Relaxed structures: CaPd7

In CaPd7, one Pd atom in 28 (next to 12 Pd) was replaced by Co or Au. All runs used one cell of 32 atoms, in which the atoms and the lattice relaxed.

CaPd7 (Fm-3m), relaxed in PBEsol:
{"group": "Fm-3m", "cell": {"a": 7.89}, "sites": [["Ca", "4a", 0, 0, 0], ["Pd", "4b", 0, 0, 0.5], ["Pd", "24d", 0, 0.25, 0.25]]}

CaPd7 (Fm-3m), relaxed in r2SCAN+rVV10:
{"group": "Fm-3m", "cell": {"a": 7.923}, "sites": [["Ca", "4a", 0, 0, 0], ["Pd", "4b", 0, 0, 0.5], ["Pd", "24d", 0, 0.25, 0.25]]}

CaPd7 (Fm-3m), relaxed in HISS:
{"group": "Fm-3m", "cell": {"a": 7.983}, "sites": [["Ca", "4a", 0, 0, 0], ["Pd", "4b", 0, 0, 0.5], ["Pd", "24d", 0, 0.25, 0.25]]}

CaPd7 (Fm-3m), relaxed in HSE06:
{"group": "Fm-3m", "cell": {"a": 7.98}, "sites": [["Ca", "4a", 0, 0, 0], ["Pd", "4b", 0, 0, 0.5], ["Pd", "24d", 0, 0.25, 0.25]]}

Co substituting for Pd (next to 12 Pd) in CaPd7 (Fm-3m), 1 in 28, spin-polarized, relaxed in r2SCAN:
{"group": "Pm-3m", "cell": {"a": 7.953}, "sites": [["Ca", "1a", 0, 0, 0], ["Ca", "3c", 0, 0.5, 0.5], ["Co", "1b", 0.5, 0.5, 0.5], ["Pd", "3d", 0, 0, 0.5], ["Pd", "12i", 0, 0.2507, 0.2507], ["Pd", "12j", 0.2528, 0.2528, 0.5]]}

Co substituting for Pd (next to 12 Pd) in CaPd7 (Fm-3m), 1 in 28, spin-polarized, relaxed in PBEsol:
{"group": "Pm-3m", "cell": {"a": 7.874}, "sites": [["Ca", "1a", 0, 0, 0], ["Ca", "3c", 0, 0.5, 0.5], ["Co", "1b", 0.5, 0.5, 0.5], ["Pd", "3d", 0, 0, 0.5], ["Pd", "12i", 0, 0.2508, 0.2508], ["Pd", "12j", 0.2533, 0.2533, 0.5]]}

Co substituting for Pd (next to 12 Pd) in CaPd7 (Fm-3m), 1 in 28, spin-polarized, relaxed in r2SCAN+rVV10:
{"group": "Pm-3m", "cell": {"a": 7.912}, "sites": [["Ca", "1a", 0, 0, 0], ["Ca", "3c", 0, 0.5, 0.5], ["Co", "1b", 0.5, 0.5, 0.5], ["Pd", "3d", 0, 0, 0.5], ["Pd", "12i", 0, 0.2506, 0.2506], ["Pd", "12j", 0.2527, 0.2527, 0.5]]}

Co substituting for Pd (next to 12 Pd) in CaPd7 (Fm-3m), 1 in 28, spin-polarized, relaxed in HISS (doubtful: the cells may be in different spin or electronic states, so their differences needn't come from the stated change):
{"group": "Pm-3m", "cell": {"a": 7.985}, "sites": [["Ca", "1a", 0, 0, 0], ["Ca", "3c", 0, 0.5, 0.5], ["Co", "1b", 0.5, 0.5, 0.5], ["Pd", "3d", 0, 0, 0.5], ["Pd", "12i", 0, 0.2502, 0.2502], ["Pd", "12j", 0.252, 0.252, 0.5]]}

Co substituting for Pd (next to 12 Pd) in CaPd7 (Fm-3m), 1 in 28, spin-polarized, relaxed in HSE06 (doubtful: the cells may be in different spin or electronic states, so their differences needn't come from the stated change):
{"group": "Pm-3m", "cell": {"a": 7.983}, "sites": [["Ca", "1a", 0, 0, 0], ["Ca", "3c", 0, 0.5, 0.5], ["Co", "1b", 0.5, 0.5, 0.5], ["Pd", "3d", 0, 0, 0.5], ["Pd", "12i", 0, 0.2503, 0.2503], ["Pd", "12j", 0.252, 0.252, 0.5]]}

Au substituting for Pd (next to 12 Pd) in CaPd7 (Fm-3m), 1 in 28, relaxed in r2SCAN:
{"group": "Pm-3m", "cell": {"a": 7.977}, "sites": [["Au", "1b", 0.5, 0.5, 0.5], ["Ca", "1a", 0, 0, 0], ["Ca", "3c", 0, 0.5, 0.5], ["Pd", "3d", 0, 0, 0.5], ["Pd", "12i", 0, 0.2497, 0.2497], ["Pd", "12j", 0.2483, 0.2483, 0.5]]}

Au substituting for Pd (next to 12 Pd) in CaPd7 (Fm-3m), 1 in 28, relaxed in PBEsol:
{"group": "Pm-3m", "cell": {"a": 7.904}, "sites": [["Au", "1b", 0.5, 0.5, 0.5], ["Ca", "1a", 0, 0, 0], ["Ca", "3c", 0, 0.5, 0.5], ["Pd", "3d", 0, 0, 0.5], ["Pd", "12i", 0, 0.2497, 0.2497], ["Pd", "12j", 0.2483, 0.2483, 0.5]]}

Au substituting for Pd (next to 12 Pd) in CaPd7 (Fm-3m), 1 in 28, relaxed in r2SCAN+rVV10:
{"group": "Pm-3m", "cell": {"a": 7.936}, "sites": [["Au", "1b", 0.5, 0.5, 0.5], ["Ca", "1a", 0, 0, 0], ["Ca", "3c", 0, 0.5, 0.5], ["Pd", "3d", 0, 0, 0.5], ["Pd", "12i", 0, 0.2497, 0.2497], ["Pd", "12j", 0.2484, 0.2484, 0.5]]}

Au substituting for Pd (next to 12 Pd) in CaPd7 (Fm-3m), 1 in 28, relaxed in HISS:
{"group": "Pm-3m", "cell": {"a": 7.997}, "sites": [["Au", "1b", 0.5, 0.5, 0.5], ["Ca", "1a", 0, 0, 0], ["Ca", "3c", 0, 0.5, 0.5], ["Pd", "3d", 0, 0, 0.5], ["Pd", "12i", 0, 0.2496, 0.2496], ["Pd", "12j", 0.2488, 0.2488, 0.5]]}

Au substituting for Pd (next to 12 Pd) in CaPd7 (Fm-3m), 1 in 28, relaxed in HSE06:
{"group": "Pm-3m", "cell": {"a": 7.995}, "sites": [["Au", "1b", 0.5, 0.5, 0.5], ["Ca", "1a", 0, 0, 0], ["Ca", "3c", 0, 0.5, 0.5], ["Pd", "3d", 0, 0, 0.5], ["Pd", "12i", 0, 0.2496, 0.2496], ["Pd", "12j", 0.2486, 0.2486, 0.5]]}
